Hexagonal Hf9WCr3As from first principles

The starting structure is that of Hf9W4P (P63/mmc), with the W on one of its sites replaced by Cr, and P replaced by As.

Method
VASP relaxed the atoms and the lattice in PBE, with PBE PAW potentials (Cr_pv, As, Hf_pv, W_sv), a 520 eV cutoff, Gaussian smearing of 0.1 eV and 4×4×3 k-points along the computed cell's own vectors. The spins are collinear and spin–orbit coupling is left out, so no moment has an orbital part. An atom's moment is the part within a sphere round it, so the atoms' moments needn't add up to the cell's.

Computing times, on virtual CPUs of a shared Intel Xeon server
Method | k-points | Work | Runs | Total CPU time
PBE (VASP) | 4×4×3 | 1 cell of 28 atoms, relaxed | 4 | 5.5 h
A total includes any relaxation, mostly from another method's geometry, and further runs for band edges, spin states, other properties or references, whose cells and meshes can differ.

The PBE formation energy is against the pure elements, each relaxed by the same method, and has no fitted corrections. In a test on known compounds, such values lay typically 0.05 eV per atom from measured enthalpies, and over 0.18 in one case of ten. It doesn't show whether the crystal is stable against other compounds.

Results
Net spin moment of the 28-atom cell: PBE gives 0.00 μB
Formation energy: PBE gives −0.169 eV/atom
Volume: PBE gives 19.26 Å³ per atom

In PBE the state given has no atom with a moment of 0.1 μB or more, and no gap or one of under 0.1 eV. Its spins started with sizes of 3 μB on Cr. The crystal was first relaxed from a start with parallel spins, and two other patterns of signs were then tried at that geometry. Both ended with much the same moments as the first. An order that wasn't tried may lie lower. The relaxation kept the symmetry of the atoms and their starting spins. Any distortions of under 0.02 Å were then averaged out.

Structure
The crystal is hexagonal, P63/mmc (No. 194), with a = 8.614 Å, c = 8.394 Å. These and the sites are of the conventional cell, and the computed one has 28 atoms.

Element | Site | Position | Spin moment in PBE (μB)
Cr | 6h | 0.2134, 0.1067, 1/4 | 0.00
As | 2c | 1/3, 2/3, 1/4 | 0.00
Hf | 12k | 0.1930, 0.3860, 0.0457 | 0.00
Hf | 6h | 0.5406, 0.0813, 1/4 | 0.00
W | 2a | 0, 0, 0 | 0.00